Relaxed structures: SrGeOSe2

In SrGeOSe2, every Ge atom was replaced by Si, Sn or Pb. Each began in the structure of SrGeOSe2, and the atoms and the lattice relaxed within its symmetry.

SrGeOSe2 (P212121), relaxed in r2SCAN:
{"group": "P2_12_12_1", "cell": {"a": 4.697, "b": 8.379, "c": 12.664}, "sites": [["Ge", "4a", 0.2324, 0.3393, 0.5671], ["O", "4a", 0.0211, 0.82, 0.0384], ["Se", "4a", 0.0777, 0.2502, 0.7297], ["Se", "4a", 0.0792, 0.4131, 0.0323], ["Sr", "4a", 0.0817, 0.0668, 0.146]]}

SrGeOSe2 (P212121), relaxed in PBEsol:
{"group": "P2_12_12_1", "cell": {"a": 4.645, "b": 8.273, "c": 12.531}, "sites": [["Ge", "4a", 0.2288, 0.3416, 0.5688], ["O", "4a", 0.0214, 0.8215, 0.0407], ["Se", "4a", 0.0703, 0.2464, 0.7326], ["Se", "4a", 0.0766, 0.4076, 0.0317], ["Sr", "4a", 0.076, 0.0658, 0.1487]]}

SrGeOSe2 (P212121), relaxed in r2SCAN+rVV10:
{"group": "P2_12_12_1", "cell": {"a": 4.614, "b": 8.318, "c": 12.535}, "sites": [["Ge", "4a", 0.2278, 0.3393, 0.5688], ["O", "4a", 0.0201, 0.8204, 0.0405], ["Se", "4a", 0.0576, 0.2437, 0.73], ["Se", "4a", 0.0699, 0.4132, 0.0364], ["Sr", "4a", 0.0649, 0.0654, 0.1494]]}

SrSiOSe2 (P212121), relaxed in PBEsol:
{"group": "P2_12_12_1", "cell": {"a": 4.6, "b": 8.207, "c": 12.118}, "sites": [["O", "4a", 0.021, 0.8116, 0.0339], ["Se", "4a", 0.0739, 0.2459, 0.7283], ["Se", "4a", 0.0845, 0.4206, 0.0373], ["Si", "4a", 0.232, 0.3315, 0.5636], ["Sr", "4a", 0.0773, 0.0668, 0.1493]]}

SrSnOSe2 (P212121), relaxed in PBEsol:
{"group": "P2_12_12_1", "cell": {"a": 4.58, "b": 8.464, "c": 13.357}, "sites": [["O", "4a", 0.0241, 0.8299, 0.0468], ["Se", "4a", 0.0479, 0.3921, 0.0304], ["Se", "4a", 0.0505, 0.2422, 0.741], ["Sn", "4a", 0.2142, 0.3544, 0.5777], ["Sr", "4a", 0.0596, 0.0664, 0.1444]]}

SrPbOSe2 (Pnma), relaxed in PBEsol:
{"group": "Pnma", "cell": {"a": 7.747, "b": 4.074, "c": 14.95}, "sites": [["O", "4c", 0.035, 0.75, 0.5654], ["Pb", "4c", 0.1145, 0.75, 0.4179], ["Se", "4c", 0.0413, 0.25, 0.7549], ["Se", "4c", 0.0882, 0.75, 0.977], ["Sr", "4c", 0.2197, 0.25, 0.1675]]}

SrPbOSe2 (Pnma), relaxed in r2SCAN+rVV10:
{"group": "Pnma", "cell": {"a": 7.79, "b": 4.077, "c": 15.062}, "sites": [["O", "4c", 0.0347, 0.75, 0.5643], ["Pb", "4c", 0.1133, 0.75, 0.4185], ["Se", "4c", 0.0416, 0.25, 0.7527], ["Se", "4c", 0.0906, 0.75, 0.9793], ["Sr", "4c", 0.2172, 0.25, 0.1663]]}

SrSiOSe2 (P212121), held on the lattice of SrGeOSe2, relaxed in r2SCAN:
{"group": "P2_12_12_1", "cell": {"a": 4.697, "b": 8.377, "c": 12.666}, "sites": [["O", "4a", 0.027, 0.808, 0.028], ["Se", "4a", 0.1026, 0.4237, 0.03], ["Se", "4a", 0.1043, 0.2575, 0.7223], ["Si", "4a", 0.2338, 0.3307, 0.5592], ["Sr", "4a", 0.1029, 0.0706, 0.1434]]}

SrSiOSe2 (P212121), held on the lattice of SrGeOSe2, relaxed in PBEsol:
{"group": "P2_12_12_1", "cell": {"a": 4.645, "b": 8.273, "c": 12.531}, "sites": [["O", "4a", 0.0254, 0.8106, 0.0305], ["Se", "4a", 0.0961, 0.2552, 0.7246], ["Se", "4a", 0.0964, 0.4191, 0.0304], ["Si", "4a", 0.2335, 0.3327, 0.5608], ["Sr", "4a", 0.0958, 0.0685, 0.1448]]}
